Relaxed structures: Zn4SSeTe2

In Zn4SSeTe2, one Zn atom in 16 (next to 3 S and 1 Te) was replaced by Al, Sb or Hg. All runs used one cell of 32 atoms, in which the atoms and the lattice relaxed.

Zn4SSeTe2 (R3m), relaxed in optPBE-vdW (VASP):
{"group": "R3m", "cell": {"a": 4.193, "c": 40.967}, "sites": [["S", "3a", 0, 0, 0.6898], ["Se", "3a", 0, 0, 0.4334], ["Te", "3a", 0, 0, 0.1855], ["Te", "3a", 0, 0, 0.9418], ["Zn", "3a", 0, 0, 0.0072], ["Zn", "3a", 0, 0, 0.2505], ["Zn", "3a", 0, 0, 0.4941], ["Zn", "3a", 0, 0, 0.7477]]}

Zn4SSeTe2 (R3m), relaxed in r2SCAN+D3(BJ) (our DFT code):
{"group": "R3m", "cell": {"a": 4.102, "c": 40.108}, "sites": [["S", "3a", 0, 0, 0.6898], ["Se", "3a", 0, 0, 0.4333], ["Te", "3a", 0, 0, 0.1855], ["Te", "3a", 0, 0, 0.9419], ["Zn", "3a", 0, 0, 0.0074], ["Zn", "3a", 0, 0, 0.2504], ["Zn", "3a", 0, 0, 0.4939], ["Zn", "3a", 0, 0, 0.7478]]}

Al substituting for Zn (next to 3 S and 1 Te) in Zn4SSeTe2 (R3m), 1 in 16, relaxed in r2SCAN (our DFT code):
{"group": "R3m", "cell": {"a": 8.312, "c": 40.21}, "sites": [["Al", "3a", 0, 0, 0.5088], ["S", "3a", 0, 0, 0.1901], ["S", "9b", 0.0115, 0.5058, 0.1893], ["Se", "3a", 0, 0, 0.9319], ["Se", "9b", 0.0004, 0.5002, 0.9334], ["Te", "3a", 0, 0, 0.4421], ["Te", "3a", 0, 0, 0.6851], ["Te", "9b", 0.0007, 0.5003, 0.6851], ["Te", "9b", 0.0008, 0.5004, 0.4417], ["Zn", "3a", 0, 0, 0.2486], ["Zn", "3a", 0, 0, 0.7502], ["Zn", "3a", 0, 0, 0.9931], ["Zn", "9b", 0.0002, 0.5001, 0.9941], ["Zn", "9b", 0.0029, 0.5014, 0.2485], ["Zn", "9b", 0.0032, 0.5016, 0.7504], ["Zn", "9b", 0.1702, 0.3405, 0.8409]]}

Al substituting for Zn (next to 3 S and 1 Te) in Zn4SSeTe2 (R3m), 1 in 16, relaxed in PBEsol (our DFT code):
{"group": "R3m", "cell": {"a": 8.252, "c": 39.944}, "sites": [["Al", "3a", 0, 0, 0.5091], ["S", "3a", 0, 0, 0.1899], ["S", "9b", 0.007, 0.5035, 0.1893], ["Se", "3a", 0, 0, 0.9321], ["Se", "9b", 0.0004, 0.5002, 0.9332], ["Te", "3a", 0, 0, 0.4421], ["Te", "3a", 0, 0, 0.6851], ["Te", "9b", 0.0005, 0.5002, 0.6852], ["Te", "9b", 0.0009, 0.5005, 0.4417], ["Zn", "3a", 0, 0, 0.2483], ["Zn", "3a", 0, 0, 0.7501], ["Zn", "3a", 0, 0, 0.9933], ["Zn", "9b", 0.0003, 0.5001, 0.994], ["Zn", "9b", 0.0022, 0.5011, 0.2485], ["Zn", "9b", 0.0029, 0.5015, 0.7504], ["Zn", "9b", 0.1696, 0.3392, 0.8409]]}

Al substituting for Zn (next to 3 S and 1 Te) in Zn4SSeTe2 (R3m), 1 in 16, relaxed in optPBE-vdW (VASP):
{"group": "R3m", "cell": {"a": 8.443, "c": 40.89}, "sites": [["Al", "3a", 0, 0, 0.9916], ["S", "3a", 0, 0, 0.3096], ["S", "9b", 0.1745, 0.349, 0.6441], ["Se", "3a", 0, 0, 0.5684], ["Se", "9b", 0.1668, 0.3337, 0.8998], ["Te", "3a", 0, 0, 0.0579], ["Te", "3a", 0, 0, 0.8147], ["Te", "9b", 0.1671, 0.3342, 0.3917], ["Te", "9b", 0.1672, 0.3343, 0.1482], ["Zn", "3a", 0, 0, 0.2511], ["Zn", "3a", 0, 0, 0.5071], ["Zn", "3a", 0, 0, 0.7498], ["Zn", "9b", 0.0098, 0.5049, 0.9927], ["Zn", "9b", 0.1668, 0.3336, 0.839], ["Zn", "9b", 0.1683, 0.3366, 0.083], ["Zn", "9b", 0.1685, 0.3371, 0.5849]]}

Al substituting for Zn (next to 3 S and 1 Te) in Zn4SSeTe2 (R3m), 1 in 16, relaxed in r2SCAN+D3(BJ) (our DFT code):
{"group": "R3m", "cell": {"a": 8.263, "c": 39.961}, "sites": [["Al", "3a", 0, 0, 0.4911], ["S", "3a", 0, 0, 0.8101], ["S", "9b", 0.1718, 0.3436, 0.1441], ["Se", "3a", 0, 0, 0.0682], ["Se", "9b", 0.1669, 0.3337, 0.4001], ["Te", "3a", 0, 0, 0.3149], ["Te", "3a", 0, 0, 0.5579], ["Te", "9b", 0.167, 0.334, 0.6482], ["Te", "9b", 0.1671, 0.3342, 0.8915], ["Zn", "3a", 0, 0, 0.007], ["Zn", "3a", 0, 0, 0.2498], ["Zn", "3a", 0, 0, 0.7516], ["Zn", "9b", 0.006, 0.503, 0.4923], ["Zn", "9b", 0.1668, 0.3336, 0.3393], ["Zn", "9b", 0.168, 0.336, 0.0848], ["Zn", "9b", 0.1682, 0.3365, 0.5829]]}

Sb substituting for Zn (next to 3 S and 1 Te) in Zn4SSeTe2 (R3m), 1 in 16, spin-polarized, relaxed in r2SCAN (our DFT code):
{"group": "R3m", "cell": {"a": 8.352, "c": 40.479}, "sites": [["S", "3a", 0, 0, 0.1887], ["S", "9b", 0.1864, 0.3728, 0.5244], ["Sb", "3a", 0, 0, 0.5223], ["Se", "3a", 0, 0, 0.9359], ["Se", "9b", 0.0008, 0.5004, 0.9325], ["Te", "3a", 0, 0, 0.4408], ["Te", "3a", 0, 0, 0.6844], ["Te", "9b", 0.1676, 0.3351, 0.7734], ["Te", "9b", 0.1676, 0.3352, 0.0179], ["Zn", "3a", 0, 0, 0.2471], ["Zn", "3a", 0, 0, 0.75], ["Zn", "3a", 0, 0, 0.9959], ["Zn", "9b", 0.0001, 0.5, 0.9934], ["Zn", "9b", 0.1675, 0.335, 0.8383], ["Zn", "9b", 0.1696, 0.3392, 0.0828], ["Zn", "9b", 0.1703, 0.3405, 0.5823]]}

Sb substituting for Zn (next to 3 S and 1 Te) in Zn4SSeTe2 (R3m), 1 in 16, spin-polarized, relaxed in PBEsol (our DFT code):
{"group": "R3m", "cell": {"a": 8.299, "c": 40.04}, "sites": [["S", "3a", 0, 0, 0.3115], ["S", "9b", 0.04, 0.52, 0.3095], ["Sb", "3a", 0, 0, 0.9768], ["Se", "3a", 0, 0, 0.564], ["Se", "9b", 0.1669, 0.3339, 0.9013], ["Te", "3a", 0, 0, 0.0569], ["Te", "3a", 0, 0, 0.8159], ["Te", "9b", 0.0016, 0.5008, 0.0602], ["Te", "9b", 0.0034, 0.5017, 0.8152], ["Zn", "3a", 0, 0, 0.2528], ["Zn", "3a", 0, 0, 0.5035], ["Zn", "3a", 0, 0, 0.7503], ["Zn", "9b", 0.0035, 0.5018, 0.995], ["Zn", "9b", 0.0072, 0.5036, 0.2512], ["Zn", "9b", 0.0075, 0.5038, 0.7501], ["Zn", "9b", 0.1667, 0.3334, 0.8402]]}

Sb substituting for Zn (next to 3 S and 1 Te) in Zn4SSeTe2 (R3m), 1 in 16, spin-polarized, relaxed in optPBE-vdW (VASP):
{"group": "R3m", "cell": {"a": 8.486, "c": 41.088}, "sites": [["S", "3a", 0, 0, 0.1887], ["S", "9b", 0.1857, 0.3713, 0.5242], ["Sb", "3a", 0, 0, 0.5218], ["Se", "3a", 0, 0, 0.936], ["Se", "9b", 0.0004, 0.5002, 0.9324], ["Te", "3a", 0, 0, 0.4417], ["Te", "3a", 0, 0, 0.6844], ["Te", "9b", 0.1675, 0.3351, 0.7733], ["Te", "9b", 0.1679, 0.3359, 0.018], ["Zn", "3a", 0, 0, 0.247], ["Zn", "3a", 0, 0, 0.75], ["Zn", "3a", 0, 0, 0.9963], ["Zn", "9b", 0.1668, 0.3336, 0.3267], ["Zn", "9b", 0.168, 0.336, 0.8382], ["Zn", "9b", 0.17, 0.3399, 0.0829], ["Zn", "9b", 0.1705, 0.341, 0.5823]]}

Sb substituting for Zn (next to 3 S and 1 Te) in Zn4SSeTe2 (R3m), 1 in 16, spin-polarized, relaxed in r2SCAN+D3(BJ) (our DFT code):
{"group": "R3m", "cell": {"a": 8.304, "c": 40.216}, "sites": [["S", "3a", 0, 0, 0.1886], ["S", "9b", 0.1867, 0.3733, 0.5242], ["Sb", "3a", 0, 0, 0.5227], ["Se", "3a", 0, 0, 0.936], ["Se", "9b", 0.0008, 0.5004, 0.9323], ["Te", "3a", 0, 0, 0.4415], ["Te", "3a", 0, 0, 0.6843], ["Te", "9b", 0.1676, 0.3351, 0.7733], ["Te", "9b", 0.1679, 0.3357, 0.0179], ["Zn", "3a", 0, 0, 0.2471], ["Zn", "3a", 0, 0, 0.7499], ["Zn", "3a", 0, 0, 0.9961], ["Zn", "9b", 0.0001, 0.5, 0.9933], ["Zn", "9b", 0.1679, 0.3358, 0.8383], ["Zn", "9b", 0.17, 0.3399, 0.0829], ["Zn", "9b", 0.1704, 0.3408, 0.5823]]}

Hg substituting for Zn (next to 3 S and 1 Te) in Zn4SSeTe2 (R3m), 1 in 16, relaxed in r2SCAN (our DFT code):
{"group": "R3m", "cell": {"a": 8.299, "c": 40.494}, "sites": [["Hg", "3a", 0, 0, 0.5051], ["S", "3a", 0, 0, 0.1899], ["S", "9b", 0.1757, 0.3514, 0.5245], ["Se", "3a", 0, 0, 0.9344], ["Se", "9b", 0.1667, 0.3335, 0.2668], ["Te", "3a", 0, 0, 0.4369], ["Te", "3a", 0, 0, 0.6856], ["Te", "9b", 0.0002, 0.5001, 0.4421], ["Te", "9b", 0.0006, 0.5003, 0.685], ["Zn", "3a", 0, 0, 0.2477], ["Zn", "3a", 0, 0, 0.7506], ["Zn", "3a", 0, 0, 0.9942], ["Zn", "9b", 0.0019, 0.501, 0.5079], ["Zn", "9b", 0.0072, 0.5036, 0.7497], ["Zn", "9b", 0.167, 0.3341, 0.3273], ["Zn", "9b", 0.1677, 0.3355, 0.582]]}

Hg substituting for Zn (next to 3 S and 1 Te) in Zn4SSeTe2 (R3m), 1 in 16, relaxed in PBEsol (our DFT code):
{"group": "R3m", "cell": {"a": 8.238, "c": 40.225}, "sites": [["Hg", "3a", 0, 0, 0.4948], ["S", "3a", 0, 0, 0.8102], ["S", "9b", 0.0171, 0.5085, 0.809], ["Se", "3a", 0, 0, 0.0658], ["Se", "9b", 0.0001, 0.5001, 0.0666], ["Te", "3a", 0, 0, 0.3143], ["Te", "3a", 0, 0, 0.5631], ["Te", "9b", 0.1668, 0.3337, 0.8911], ["Te", "9b", 0.167, 0.3341, 0.6483], ["Zn", "3a", 0, 0, 0.0059], ["Zn", "3a", 0, 0, 0.2494], ["Zn", "3a", 0, 0, 0.7523], ["Zn", "9b", 0.0007, 0.5003, 0.006], ["Zn", "9b", 0.0018, 0.5009, 0.7514], ["Zn", "9b", 0.1674, 0.3349, 0.8254], ["Zn", "9b", 0.1703, 0.3407, 0.5836]]}

Hg substituting for Zn (next to 3 S and 1 Te) in Zn4SSeTe2 (R3m), 1 in 16, relaxed in optPBE-vdW (VASP):
{"group": "R3m", "cell": {"a": 8.432, "c": 41.131}, "sites": [["Hg", "3a", 0, 0, 0.5046], ["S", "3a", 0, 0, 0.1898], ["S", "9b", 0.1759, 0.3518, 0.5245], ["Se", "3a", 0, 0, 0.9344], ["Se", "9b", 0.1667, 0.3335, 0.2668], ["Te", "3a", 0, 0, 0.4365], ["Te", "3a", 0, 0, 0.6856], ["Te", "9b", 0.0005, 0.5003, 0.4422], ["Te", "9b", 0.0008, 0.5004, 0.685], ["Zn", "3a", 0, 0, 0.2476], ["Zn", "3a", 0, 0, 0.7506], ["Zn", "3a", 0, 0, 0.9943], ["Zn", "9b", 0.0023, 0.5012, 0.5079], ["Zn", "9b", 0.0082, 0.5041, 0.7497], ["Zn", "9b", 0.167, 0.3339, 0.3275], ["Zn", "9b", 0.1677, 0.3354, 0.5819]]}

Hg substituting for Zn (next to 3 S and 1 Te) in Zn4SSeTe2 (R3m), 1 in 16, relaxed in r2SCAN+D3(BJ) (our DFT code):
{"group": "R3m", "cell": {"a": 8.249, "c": 40.267}, "sites": [["Hg", "3a", 0, 0, 0.5053], ["S", "3a", 0, 0, 0.1898], ["S", "9b", 0.1757, 0.3514, 0.5245], ["Se", "3a", 0, 0, 0.9343], ["Se", "9b", 0.1667, 0.3335, 0.2667], ["Te", "3a", 0, 0, 0.4369], ["Te", "3a", 0, 0, 0.6856], ["Te", "9b", 0.0003, 0.5001, 0.4422], ["Te", "9b", 0.0006, 0.5003, 0.685], ["Zn", "3a", 0, 0, 0.2478], ["Zn", "3a", 0, 0, 0.7506], ["Zn", "3a", 0, 0, 0.9941], ["Zn", "9b", 0.0014, 0.5007, 0.5079], ["Zn", "9b", 0.0073, 0.5037, 0.7497], ["Zn", "9b", 0.167, 0.3341, 0.3273], ["Zn", "9b", 0.1677, 0.3354, 0.582]]}
